Relaxed structures: BiSb2GaTe6

One point defect at a time was put into BiSb2GaTe6: Sb vacancy (site 2 of 2); Te vacancy (site 4 of 6); Te vacancy (site 5 of 6). The perfect cell has 30 atoms. Its lattice was held, and the atoms relaxed.

BiSb2GaTe6 (Cm), relaxed in rVV10:
{"group": "Cm", "cell": {"a": 7.546, "b": 4.357, "c": 20.318, "beta": 97.11}, "sites": [["Bi", "2a", 0.3004, 0, 0.901], ["Ga", "2a", 0.2989, 0.5, 0.3966], ["Sb", "2a", 0.1962, 0, 0.5885], ["Sb", "2a", 0.2026, 0.5, 0.1078], ["Te", "2a", 0.0022, 0, 0.0066], ["Te", "2a", 0.1037, 0.5, 0.8109], ["Te", "2a", 0.11, 0, 0.3299], ["Te", "2a", 0.3915, 0.5, 0.6748], ["Te", "2a", 0.3977, 0, 0.1934], ["Te", "2a", 0.4968, 0, 0.4906]]}

A neutral Sb vacancy (site 2 of 2) in BiSb2GaTe6 (Cm), 30-atom cell, relaxed in rVV10:
29
Lattice="0 7.5465 0 6.5354 3.7732 0 -2.1785 -1.2577 -20.1617" pbc="T T T"
Te -0.09 2.453 -19.947
Te 2.079 6.242 -19.947
Te 4.416 2.549 -19.594
Sb 1.968 3.572 -17.917
Sb 4.078 7.465 -17.917
Te 1.688 0.974 -16.564
Te -0.264 4.796 -15.986
Te 4.021 4.92 -15.986
Te 0.065 2.691 -13.916
Te 2.363 6.257 -13.916
Te 4.252 2.455 -13.554
Ga 2.123 3.87 -12.347
Ga 4.413 7.45 -12.347
Ga -0.045 -0.026 -12.189
Te 0.322 5.147 -10.467
Te 4.618 5.252 -10.467
Te 2.389 1.379 -10.332
Sb 0.188 2.568 -8.374
Sb 2.317 6.425 -8.374
Sb 4.447 2.568 -8.318
Te 0.227 0.131 -6.597
Te 2.4 3.887 -6.615
Te 4.566 7.681 -6.615
Te -0.044 5.004 -3.668
Te 4.312 5.007 -3.668
Te 2.209 1.275 -3.623
Bi -0.112 2.514 -1.843
Bi 2.121 6.192 -1.843
Bi 4.326 2.498 -1.744

A neutral Te vacancy (site 4 of 6) in BiSb2GaTe6 (Cm), 30-atom cell, relaxed in rVV10:
29
Lattice="0 7.5465 0 6.5354 3.7732 0 -2.1785 -1.2577 -20.1617" pbc="T T T"
Te 0.002 2.522 -20.047
Te 2.17 6.284 -20.048
Te 4.363 10.06 -20.047
Sb 0.001 0.009 -18.004
Sb 2.187 3.77 -18.004
Sb 4.351 7.543 -17.987
Te 2.179 1.26 -16.263
Te 0.003 5.033 -16.31
Te 4.359 5.03 -16.263
Te 0.004 2.609 -13.51
Te 2.103 6.245 -13.514
Te 4.44 10.019 -13.51
Ga 0.006 0.144 -12.24
Ga 2.306 3.707 -12.24
Ga 4.235 7.476 -12.22
Te 2.173 1.256 -10.182
Te 4.353 5.027 -10.182
Sb -0.004 2.421 -8.278
Sb 4.273 2.559 -8.278
Sb 2.257 6.334 -8.278
Te -0.004 0.089 -6.526
Te 2.253 3.726 -6.526
Te 4.274 7.498 -6.522
Te 2.178 1.259 -3.804
Te -0.002 5.03 -3.842
Te 4.358 5.03 -3.804
Bi 0 2.508 -1.993
Bi 4.351 2.519 -1.993
Bi 2.185 6.293 -1.99

A neutral Te vacancy (site 5 of 6) in BiSb2GaTe6 (Cm), 30-atom cell, relaxed in rVV10:
29
Lattice="0 7.5465 0 6.5354 3.7732 0 -2.1785 -1.2577 -20.1617" pbc="T T T"
Te -2.048 -1.145 -20.13
Te 0.163 2.572 -20.13
Te 2.28 6.347 -20.027
Sb 4.44 7.594 -18.229
Sb 2.327 3.875 -18.024
Sb 0.163 7.624 -18.024
Te 0.173 5.131 -16.36
Te 4.53 5.14 -16.365
Te 2.36 8.9 -16.365
Te 0.438 2.779 -13.556
Te 2.619 6.543 -13.57
Te 4.804 10.309 -13.556
Ga 0.454 0.264 -12.335
Ga 2.634 4.034 -12.335
Ga 4.793 7.798 -12.323
Te 1.742 1.006 -10.099
Te -0.466 4.762 -10.067
Te 3.921 4.779 -10.099
Sb 1.812 6.077 -8.162
Sb -0.335 2.311 -8.118
Sb 4.013 2.328 -8.118
Te 3.885 7.274 -6.469
Te 1.651 3.559 -6.373
Te -0.449 7.197 -6.373
Te 4.326 5.049 -3.691
Te 2.179 8.769 -3.691
Bi 1.818 6.081 -2.198
Bi 0.051 2.697 -2.034
Bi 4.539 10.016 -2.034
